Hexagonal Na6CS from first principles

This crystal was derived from Na6CTe (P-6m2; itself made from Na3Sb by substitution) by replacing Te by S.

Method
Quantum ESPRESSO relaxed the cell in PBEsol, with GBRV 1.5 ultrasoft PBEsol pseudopotentials, cutoffs of 40 Ry for the orbitals and 320 Ry for the density, and Gaussian smearing of 0.1 eV. A copy was also relaxed with the machine-learned potential PET-MAD-S 1.6.

Computing times, on virtual CPUs of a shared server
Method | k-points | One run
PBEsol (Quantum ESPRESSO) | 9×9×4 | 1.9 min on 2 CPUs
revTPSS (VASP) | 9×9×4 | not given
PET-MAD-S 1.6 | n/a | under 1 s on 1 CPU
One run is the wall time to compute the 8-atom cell from scratch, at fixed geometry with those k-points, plus any analysis of its bands, orbitals and charges, which differs between methods.

A machine-learned potential finds that this structure, once disturbed, distorts and gains at least 41 meV per atom. The density of states is a broadened average over interpolated bands, and can be 20% or more from the value at the Fermi level itself. The formation energy's elemental references include diamond-cubic C and the S8 molecule.

Properties
Formation energy (eV/atom): PBEsol gives 0.152, PET-MAD-S 1.6 gives 0.040
Volume per atom (Å³): PBEsol gives 21.17, PET-MAD-S 1.6 gives 20.96
Density of states at E_F (states/eV per atom): PBEsol gives 0.23

It has no band gap in PBEsol, and the states at the Fermi level are mainly C p. Local-orbital PBE in the program CP2K has no result, as its relaxation didn't settle in 14 steps.

Stability
At 0 K, PET-MAD-S 1.6 finds it unstable, with imaginary vibration at the zone centre (down to 116i cm⁻¹). In PBEsol it is unstable against its elements.

Structure
The crystal is hexagonal, P-6m2 (No. 187), with a = 4.779 Å, c = 8.562 Å. Its sites are C 1f (2/3, 1/3, 1/2); Na 2h (1/3, 2/3, 0.344), 2i (2/3, 1/3, 0.208), 1a (0, 0, 0), 1b (0, 0, 1/2); S 1c (1/3, 2/3, 0).